Relaxed structures from a DFT study of B on Sn's site in SnO (P4/nmm)

They can include metastable forms and reference structures, such as a clean host or a free molecule. Learned potentials proposed many of the starting structures, and made any amorphous part.

A periodic cell (BO24Sn23, charge -1), relaxed in r2SCAN+rVV10:
48
Lattice="7.5891 -3.7946 4.7668 3.7946 7.5891 -4.7668 -3.7946 7.5891 4.7668" pbc="T T T"
Sn 2.958 2.97 -1.285
Sn 2.881 6.685 -1.151
Sn 6.649 6.533 -1.105
Sn 2.962 10.362 -1.148
O 2.213 1.056 -0.187
O 0.86 2.946 -0.211
B 0.92 1.532 -0.12
O 1.004 10.392 -0.091
O 0.994 13.836 -0.066
O 4.672 2.786 -0.004
O 2.83 4.753 -0.016
O 0.939 6.677 -0.012
O 6.727 8.417 0.032
O 8.726 2.941 0.131
O 8.608 6.489 0.068
O 4.759 6.581 0.062
O 2.897 8.505 0.088
O 6.634 4.655 0.202
O 4.854 10.314 0.158
Sn 4.677 4.703 1.224
Sn 0.909 4.816 1.156
Sn 0.947 8.549 1.168
Sn 1.019 12.198 1.166
Sn 4.8 8.457 1.27
Sn 4.761 1.038 1.37
Sn 8.47 4.695 1.414
Sn 6.465 -0.812 3.508
Sn 2.803 2.775 3.625
Sn 6.577 2.909 3.56
Sn 6.593 6.606 3.614
Sn -1.005 6.591 3.694
Sn 2.73 6.747 3.664
Sn 2.925 10.45 3.702
Sn 6.768 10.355 3.694
O 7.261 -2.824 4.569
O 6.585 1.014 4.749
O 2.717 4.805 4.694
O 4.648 6.638 4.746
O 4.665 2.893 4.785
O -0.766 4.637 4.794
O 6.59 4.772 4.839
O 6.592 8.402 4.839
O 0.838 6.834 4.881
O 2.884 8.638 4.918
Sn 4.652 4.78 5.911
Sn 4.755 0.929 5.968
Sn 0.991 4.713 5.993
Sn 4.786 8.53 5.991

A periodic cell (BO24Sn23, charge +1), relaxed in r2SCAN+rVV10:
48
Lattice="7.5891 -3.7946 4.7668 3.7946 7.5891 -4.7668 -3.7946 7.5891 4.7668" pbc="T T T"
Sn 2.77 2.884 -1.123
Sn 6.675 6.592 -1.072
Sn 2.935 6.684 -1.133
Sn 2.905 10.352 -1.138
O 0.926 3.325 -0.266
O 2.215 0.984 -0.06
O 0.949 6.649 -0.059
B 0.943 0.454 0.008
O 8.62 2.946 0.002
O 2.96 4.834 0.001
O 0.98 10.393 0.015
O 4.604 2.705 0.108
O 6.551 4.645 0.14
O 8.6 6.456 0.126
O 4.821 6.669 0.096
O 2.893 8.512 0.11
O 4.788 10.396 0.065
Sn 0.963 4.819 1.12
Sn 0.981 12.281 1.138
Sn 4.67 4.75 1.244
Sn 0.953 8.516 1.189
Sn 4.802 8.523 1.217
Sn 4.841 0.95 1.33
Sn 8.397 4.683 1.308
Sn -0.849 6.572 3.538
Sn 6.551 10.367 3.514
Sn 2.821 2.854 3.615
Sn 6.655 6.594 3.635
Sn 6.668 -0.899 3.683
Sn 6.571 2.863 3.68
Sn 2.852 6.72 3.654
Sn 2.748 10.41 3.706
O 7.246 -2.842 4.689
O -0.912 4.716 4.706
O 2.765 4.841 4.734
O -2.832 6.627 4.664
O 6.69 8.535 4.706
O 2.926 0.902 4.779
O 6.487 1.03 4.841
O 4.643 2.928 4.817
O 6.619 4.73 4.823
O 4.772 6.682 4.772
O 0.862 6.797 4.807
O 2.896 8.598 4.928
Sn 0.945 4.753 5.933
Sn 4.695 4.8 5.93
Sn 4.71 0.978 5.982
Sn 4.849 8.57 5.952

A periodic cell (BO50Sn49, charge +1), relaxed in r2SCAN+rVV10:
100
Lattice="0 -11.3837 4.7668 -7.5891 3.7946 9.5336 -11.3837 3.7946 -4.7668" pbc="T T T"
Sn -12.388 -0.924 -1.148
Sn -8.51 -0.941 -1.147
Sn -12.315 2.857 -1.14
Sn -8.583 2.873 -1.148
O -10.446 -4.324 -0.186
O -10.445 -0.953 -0.064
O -4.789 -2.863 -0.025
O -12.464 -2.761 -0.004
O -8.422 -2.775 0.03
O -2.833 -0.869 0.021
O -12.348 0.957 0.017
O -8.572 0.961 -0.018
O -14.233 2.864 -0.028
O -6.62 -0.883 0.06
O -4.765 0.988 0.116
O -10.451 2.85 0.064
Sn -10.446 -2.768 1.143
Sn -14.219 4.747 1.144
Sn -2.873 -2.878 1.155
Sn -6.645 -2.83 1.193
Sn -10.454 0.935 1.153
Sn -14.258 0.984 1.158
Sn -6.711 0.999 1.183
Sn -6.526 -6.654 1.284
Sn -2.951 0.941 1.279
Sn -4.684 -8.578 3.649
Sn -0.871 -8.5 3.629
Sn -8.554 -4.764 3.629
Sn -12.311 -4.748 3.604
Sn -4.746 -4.747 3.635
Sn -12.353 -0.961 3.591
Sn -8.544 -0.943 3.602
Sn -4.774 -0.919 3.626
Sn -16.114 2.831 3.601
Sn -12.355 2.866 3.617
Sn -8.581 2.855 3.595
O -18.033 6.572 4.614
O -0.344 -10.477 4.66
O -6.663 -8.53 4.711
O -14.217 -4.765 4.745
O -4.79 -2.804 4.736
O -10.44 -0.957 4.739
O -12.346 0.937 4.738
O -6.65 2.833 4.696
O -16.107 4.744 4.743
O -2.71 -8.701 4.827
O -4.671 -6.718 4.763
O -12.325 -6.642 4.781
O -8.557 -6.637 4.822
O -6.612 -4.79 4.78
O -10.439 -4.739 4.792
O -2.917 -4.683 4.805
O -12.336 -2.851 4.756
O -8.526 -2.866 4.753
O -14.248 -0.957 4.768
O -6.671 -0.91 4.788
O -16.121 0.955 4.752
O -8.585 0.975 4.754
O -4.753 0.954 4.801
O -14.226 2.854 4.792
O -10.489 2.87 4.78
O -12.388 4.816 4.77
Sn -6.633 -6.676 5.916
Sn -2.843 -6.638 5.949
Sn -14.242 -2.857 5.9
Sn -10.442 -2.839 5.91
Sn -6.654 -2.842 5.917
Sn -14.232 0.934 5.92
Sn -10.472 0.942 5.889
Sn -6.672 0.979 5.904
Sn -18.032 4.696 5.913
Sn -14.246 4.751 5.931
Sn -10.452 -6.633 5.969
Sn -16.021 -4.837 8.285
Sn -8.676 2.743 8.303
Sn -4.733 -8.563 8.363
Sn -8.534 -4.76 8.367
Sn -12.314 -4.703 8.404
Sn -4.737 -4.748 8.355
Sn -12.386 -0.995 8.416
Sn -8.556 -0.966 8.354
Sn -16.211 -0.911 8.416
Sn -12.378 2.886 8.418
O -16.763 -2.876 9.433
O -4.741 -6.671 9.475
O -8.546 -6.649 9.535
O -6.63 -4.753 9.513
O -10.413 -4.737 9.54
O -14.309 -4.607 9.542
B -18.036 -3.397 9.505
O -8.523 -2.846 9.498
O -10.445 -0.955 9.529
O -6.644 -0.938 9.509
O -8.574 0.944 9.527
O -14.339 -1.105 9.615
O -12.298 -2.855 9.656
Sn -6.633 -6.657 10.641
Sn -10.44 -6.623 10.697
Sn -6.631 -2.85 10.664
Sn -10.365 -2.848 10.719

A periodic cell (BO24Sn23, charge +1), relaxed in HSE06:
48
Lattice="7.5891 -3.7946 4.7668 3.7946 7.5891 -4.7668 -3.7946 7.5891 4.7668" pbc="T T T"
Sn 2.758 2.885 -1.102
Sn 6.688 6.585 -1.062
Sn 2.925 6.678 -1.122
Sn 2.889 10.365 -1.127
O 0.929 3.329 -0.229
O 2.21 0.976 -0.076
O 0.94 6.655 -0.065
B 0.95 0.442 -0.004
O 8.621 2.943 0.008
O 2.963 4.841 0.01
O 0.971 10.395 0.016
O 4.791 10.399 0.049
O 4.599 2.701 0.103
O 6.549 4.634 0.14
O 8.606 6.44 0.127
O 4.826 6.675 0.086
O 2.891 8.518 0.096
Sn 0.96 4.849 1.115
Sn 0.978 12.276 1.126
Sn 4.677 4.757 1.233
Sn 0.948 8.516 1.166
Sn 4.801 8.527 1.188
Sn 4.847 0.958 1.309
Sn 8.387 4.677 1.293
Sn 6.551 10.365 3.545
Sn 2.841 2.865 3.636
Sn -0.838 6.571 3.556
Sn 6.649 6.592 3.645
Sn 6.683 -0.912 3.702
Sn 6.564 2.863 3.688
Sn 2.852 6.716 3.667
Sn 2.744 10.407 3.717
O 7.262 -2.847 4.686
O -0.91 4.722 4.71
O 2.761 4.851 4.746
O -2.825 6.62 4.656
O 6.684 8.531 4.709
O 2.934 0.899 4.763
O 6.48 1.03 4.833
O 4.647 2.93 4.831
O 6.612 4.73 4.818
O 4.767 6.678 4.776
O 0.864 6.807 4.809
O 2.898 8.601 4.928
Sn 0.946 4.752 5.921
Sn 4.697 4.797 5.928
Sn 4.842 8.562 5.943
Sn 4.709 0.973 5.968

A periodic cell (BO24Sn23, net moment 1 μB), relaxed in HSE06:
48
Lattice="7.5891 -3.7946 4.7668 3.7946 7.5891 -4.7668 -3.7946 7.5891 4.7668" pbc="T T T"
Sn 2.763 2.892 -1.105
Sn 6.694 6.582 -1.065
Sn 2.918 6.671 -1.13
Sn 2.894 10.371 -1.142
O 0.93 3.327 -0.23
O 2.216 0.97 -0.102
O 0.937 6.649 -0.067
B 0.958 0.433 -0.029
O 8.614 2.934 0.019
O 2.965 4.838 0.021
O 0.97 10.404 0.003
O 4.598 2.707 0.117
O 8.608 6.458 0.13
O 4.826 6.679 0.085
O 2.885 8.519 0.073
O 4.796 10.393 0.051
O 6.558 4.636 0.152
Sn 0.945 4.846 1.128
Sn 0.976 12.275 1.135
Sn 4.682 4.761 1.242
Sn 0.949 8.521 1.159
Sn 4.791 8.523 1.192
Sn 8.395 4.686 1.331
Sn 4.829 0.97 1.357
Sn 6.534 10.354 3.545
Sn 2.837 2.849 3.635
Sn 6.564 2.867 3.644
Sn -0.821 6.554 3.553
Sn 6.634 6.598 3.634
Sn 6.681 -0.911 3.684
Sn 2.833 6.722 3.668
Sn 2.739 10.412 3.717
O -2.817 6.614 4.632
O 7.276 -2.856 4.67
O -0.898 4.722 4.729
O 6.67 8.535 4.725
O 2.945 0.901 4.774
O 6.487 1.033 4.825
O 4.656 2.937 4.814
O 6.615 4.738 4.816
O 2.769 4.846 4.751
O 4.758 6.677 4.779
O 0.877 6.793 4.818
O 2.885 8.603 4.93
Sn 0.954 4.751 5.935
Sn 4.698 4.793 5.931
Sn 4.723 0.97 5.97
Sn 4.823 8.571 5.951

A periodic cell (BO24Sn23, charge -1), relaxed in HSE06:
48
Lattice="7.5891 -3.7946 4.7668 3.7946 7.5891 -4.7668 -3.7946 7.5891 4.7668" pbc="T T T"
Sn 2.96 2.969 -1.262
Sn 6.669 6.526 -1.092
Sn 2.875 6.683 -1.135
Sn 2.95 10.381 -1.133
O 2.201 1.053 -0.192
O 0.861 2.943 -0.214
B 0.919 1.534 -0.124
O 1 10.391 -0.094
O 0.993 13.81 -0.07
O 4.665 2.783 0.006
O 2.832 4.753 -0.016
O 4.763 6.582 0.049
O 0.94 6.678 -0.014
O 6.729 8.416 0.021
O 8.727 2.941 0.132
O 8.615 6.492 0.072
O 2.897 8.511 0.07
O 4.858 10.314 0.148
O 6.634 4.643 0.207
Sn 0.903 4.829 1.14
Sn 4.682 4.71 1.21
Sn 0.951 8.548 1.151
Sn 4.798 8.46 1.244
Sn 1.011 12.18 1.16
Sn 4.775 1.036 1.36
Sn 8.464 4.686 1.402
Sn 6.467 -0.809 3.529
Sn 2.816 2.783 3.641
Sn 6.574 2.914 3.564
Sn 6.584 6.607 3.634
Sn -1.003 6.593 3.707
Sn 2.729 6.745 3.679
Sn 2.913 10.445 3.712
Sn 6.769 10.363 3.706
O 7.269 -2.826 4.571
O 6.584 1.016 4.747
O 2.712 4.811 4.701
O 4.666 2.897 4.785
O -0.768 4.641 4.807
O 6.59 4.777 4.843
O 4.642 6.63 4.756
O 6.583 8.4 4.836
O 0.841 6.845 4.878
O 2.893 8.64 4.917
Sn 4.656 4.773 5.905
Sn 4.751 0.937 5.952
Sn 0.992 4.709 5.983
Sn 4.787 8.53 5.976

A periodic cell (BO24Sn23, charge +1), relaxed in DD-RSH-CAM:
48
Lattice="7.5891 -3.7946 4.7668 3.7946 7.5891 -4.7668 -3.7946 7.5891 4.7668" pbc="T T T"
Sn 2.75 2.874 -1.075
Sn 2.924 6.675 -1.111
Sn 2.899 10.364 -1.109
Sn 6.694 6.608 -1.048
O 0.934 3.32 -0.199
O 2.196 0.963 -0.091
O 0.941 6.649 -0.053
B 0.949 0.426 -0.014
O 8.618 2.948 0.013
O 2.958 4.848 0.012
O 0.971 10.4 0.012
O 4.599 2.694 0.109
O 6.539 4.64 0.131
O 8.604 6.44 0.124
O 4.828 6.678 0.073
O 2.884 8.514 0.087
O 4.796 10.393 0.051
Sn 0.964 4.847 1.116
Sn 0.976 12.276 1.106
Sn 4.671 4.769 1.211
Sn 0.951 8.521 1.152
Sn 4.794 8.522 1.163
Sn 4.865 0.95 1.3
Sn 8.362 4.684 1.276
Sn 2.835 2.864 3.645
Sn -0.84 6.567 3.574
Sn 6.544 10.364 3.559
Sn 6.697 -0.917 3.735
Sn 6.569 2.861 3.703
Sn 6.643 6.601 3.661
Sn 2.855 6.708 3.676
Sn 2.737 10.409 3.733
O -2.83 6.617 4.647
O 7.277 -2.858 4.676
O -0.908 4.718 4.712
O 2.769 4.847 4.744
O 6.674 8.536 4.717
O 2.938 0.909 4.767
O 6.484 1.038 4.837
O 4.647 2.941 4.818
O 6.619 4.734 4.813
O 4.766 6.682 4.779
O 0.872 6.803 4.803
O 2.898 8.6 4.922
Sn 4.712 0.988 5.949
Sn 0.953 4.74 5.9
Sn 4.707 4.8 5.917
Sn 4.834 8.566 5.932

A periodic cell (BO24Sn23, net moment 1 μB), relaxed in DD-RSH-CAM:
48
Lattice="7.5891 -3.7946 4.7668 3.7946 7.5891 -4.7668 -3.7946 7.5891 4.7668" pbc="T T T"
Sn 2.759 2.88 -1.069
Sn 6.697 6.593 -1.055
Sn 2.915 6.67 -1.118
Sn 2.892 10.375 -1.126
O 0.933 3.322 -0.208
O 2.202 0.958 -0.113
O 0.939 6.654 -0.062
B 0.958 0.417 -0.037
O 8.61 2.933 0.02
O 2.971 4.844 0.024
O 0.967 10.413 0
O 4.606 2.706 0.121
O 6.556 4.639 0.146
O 8.599 6.459 0.132
O 4.827 6.687 0.079
O 2.883 8.52 0.068
O 4.795 10.393 0.052
Sn 0.944 4.858 1.112
Sn 0.949 8.53 1.139
Sn 0.973 12.277 1.121
Sn 4.687 4.768 1.226
Sn 4.789 8.526 1.181
Sn 4.844 0.968 1.338
Sn 8.381 4.688 1.315
Sn 2.837 2.85 3.647
Sn -0.823 6.551 3.569
Sn 6.63 6.601 3.648
Sn 6.532 10.355 3.561
Sn 6.688 -0.923 3.725
Sn 6.568 2.861 3.666
Sn 2.833 6.713 3.683
Sn 2.736 10.41 3.732
O -2.817 6.608 4.625
O 7.29 -2.868 4.661
O -0.899 4.723 4.731
O 6.664 8.537 4.728
O 2.943 0.907 4.768
O 6.487 1.037 4.825
O 4.658 2.94 4.806
O 6.619 4.74 4.807
O 2.768 4.841 4.754
O 4.757 6.679 4.778
O 0.884 6.79 4.815
O 2.887 8.599 4.927
Sn 4.723 0.974 5.95
Sn 0.954 4.75 5.918
Sn 4.703 4.793 5.91
Sn 4.82 8.575 5.937

A periodic cell (BO24Sn23, charge -1), relaxed in DD-RSH-CAM:
48
Lattice="7.5891 -3.7946 4.7668 3.7946 7.5891 -4.7668 -3.7946 7.5891 4.7668" pbc="T T T"
Sn 2.968 2.97 -1.237
Sn 6.663 6.543 -1.077
Sn 2.878 6.678 -1.12
Sn 2.937 10.388 -1.119
O 2.189 1.058 -0.201
O 0.859 2.94 -0.224
B 0.917 1.54 -0.127
O 0.996 10.392 -0.077
O 0.989 13.793 -0.08
O 4.673 2.787 0.014
O 2.839 4.751 -0.011
O 0.943 6.67 -0.012
O 6.726 8.427 0.024
O 8.723 2.936 0.132
O 8.606 6.504 0.065
O 4.761 6.587 0.053
O 2.891 8.511 0.057
O 4.853 10.316 0.131
O 6.634 4.648 0.195
Sn 0.902 4.823 1.127
Sn 0.951 8.54 1.133
Sn 4.69 4.716 1.195
Sn 4.79 8.472 1.222
Sn 1.003 12.181 1.151
Sn 4.794 1.028 1.342
Sn 8.453 4.687 1.378
Sn 6.465 -0.808 3.545
Sn 6.576 2.91 3.583
Sn 2.82 2.789 3.655
Sn -1.009 6.596 3.735
Sn 6.585 6.61 3.652
Sn 2.736 6.727 3.702
Sn 2.911 10.443 3.724
Sn 6.772 10.373 3.726
O 7.277 -2.821 4.564
O 6.584 1.013 4.747
O 2.716 4.805 4.723
O 4.671 2.898 4.783
O -0.772 4.638 4.814
O 6.595 4.775 4.832
O 4.648 6.623 4.762
O 6.578 8.399 4.833
O 0.85 6.84 4.876
O 2.898 8.635 4.907
Sn 4.747 0.943 5.939
Sn 4.668 4.769 5.893
Sn 0.987 4.699 5.97
Sn 4.787 8.527 5.956
